Relaxed structures: SiC

The crystal structure of SiC was changed from Pmma to WC type or rocksalt. The composition was held, and the atoms and the lattice relaxed within each structure's symmetry.

SiC (Pmma), relaxed in LDA (GPAW):
{"group": "Pmma", "cell": {"a": 2.967, "b": 3.09, "c": 9.098}, "sites": [["C", "2e", 0.25, 0, 0.7891], ["C", "2f", 0.25, 0.5, 0.4522], ["Si", "2e", 0.25, 0, 0.3325], ["Si", "2f", 0.25, 0.5, 0.9017]]}

SiC (Pmma), relaxed in r2SCAN+D3(BJ) (VASP):
{"group": "Pmma", "cell": {"a": 2.997, "b": 3.098, "c": 9.078}, "sites": [["C", "2e", 0.25, 0, 0.7894], ["C", "2f", 0.25, 0.5, 0.4503], ["Si", "2e", 0.25, 0, 0.3313], ["Si", "2f", 0.25, 0.5, 0.9023]]}
